Relaxed structures: TiNiSi

Biaxial strain was applied to TiNiSi in the (110) plane. Positive strain is tensile. Indices refer to the conventional cell of the ordered crystal (F-43m). The atoms and the rest of the lattice relaxed, so that the only stress is the imposed one.

TiNiSi (F-43m), -1.2% biaxial strain in the (110) plane, relaxed in PBE (VASP):
{"group": "Imm2", "cell": {"a": 3.895, "b": 3.973, "c": 5.508}, "sites": [["Ni", "2a", 0, 0, 0.9997], ["Si", "2b", 0, 0.5, 0.2489], ["Ti", "2b", 0, 0.5, 0.7514]]}

TiNiSi (F-43m), -2.4% biaxial strain in the (110) plane, relaxed in PBE (VASP):
{"group": "Imm2", "cell": {"a": 3.847, "b": 4.003, "c": 5.441}, "sites": [["Ni", "2a", 0, 0, 0.9994], ["Si", "2b", 0, 0.5, 0.2479], ["Ti", "2b", 0, 0.5, 0.7527]]}

TiNiSi (F-43m), -3.6% biaxial strain in the (110) plane, relaxed in PBE (VASP):
{"group": "Imm2", "cell": {"a": 3.8, "b": 4.034, "c": 5.374}, "sites": [["Ni", "2a", 0, 0, 0.0008], ["Si", "2b", 0, 0.5, 0.7532], ["Ti", "2b", 0, 0.5, 0.246]]}

TiNiSi (F-43m), -3.6% biaxial strain in the (110) plane, other dimensions held, relaxed in PBE (VASP):
{"group": "Imm2", "cell": {"a": 3.8, "b": 3.942, "c": 5.374}, "sites": [["Ni", "2a", 0, 0, 0.0005], ["Si", "2b", 0, 0.5, 0.7522], ["Ti", "2b", 0, 0.5, 0.2473]]}
